Trigonal Sr3ZrSnRuO9 from first principles

Sr3ZrSnRuO9 was derived from Sr3Ti2RuO9 (P-3m1; itself made from SrTiO3 by substitution) by replacing 50% of the Ti by Zr in an ordered pattern, then replacing Ti by Sn.

Structure relaxed by PBEsol in a DFT program. Relaxed separately: the machine-learned potential MACE-MPA-0.

Computing times, on virtual CPUs of a shared Intel Xeon (Granite Rapids) server
Method | k-points | Work | Runs | Total CPU time
PBEsol | 6×6×4 | 3 cells of 15 atoms, relaxed | 24 | 20 min
HSE06 | 3×3×3 | 3 cells of 15 atoms, fixed geometry | 3 | 31 min
MACE-MPA-0 | n/a | 3 cells of 15 atoms, relaxed, some with phonons | 100 | 0.7 min
This crystal was computed as one of a series. A total includes any relaxation, mostly from another method's geometry, and further runs for band edges, spin states, other properties or references, whose cells and meshes can differ.

A machine-learned potential finds that this structure, once disturbed, distorts and gains at least 15 meV per atom. The density of states is a broadened average over interpolated bands, and can be 20% or more from the value at the Fermi level itself. The spins were started parallel, and another order may lie lower.

The crystal is trigonal, P3m1 (No. 156), with a = 5.698 Å, c = 6.992 Å. Its sites are O 3d (0.1627, 0.3255, 0.840), 3d (0.5001, 0.0001, 0.497), 3d (0.3288, 0.1644, 0.163); Zr 1b (1/3, 2/3, 0.672); Sn 1c (2/3, 1/3, 0.331); Sr 1c (2/3, 1/3, 0.846), 1a (0, 0, 0.487), 1b (1/3, 2/3, 0.166); Ru 1a (0, 0, 0.998).

At 0 K, MACE-MPA-0 finds it unstable, with imaginary vibration at the zone centre (down to 124i cm⁻¹).

Property | Method and value
Formation energy (eV/atom) | PBEsol gives −2.484, MACE-MPA-0 gives −2.527
Spin moment per atom (μB) | PBEsol gives 0.13
Volume per atom (Å³) | PBEsol gives 13.11, MACE-MPA-0 gives 13.76
Density of states within 0.4 eV of E_F (states/eV per atom) | PBEsol gives 0.22

It has no band gap in PBEsol, and the states at the Fermi level are mainly Ru d and O p.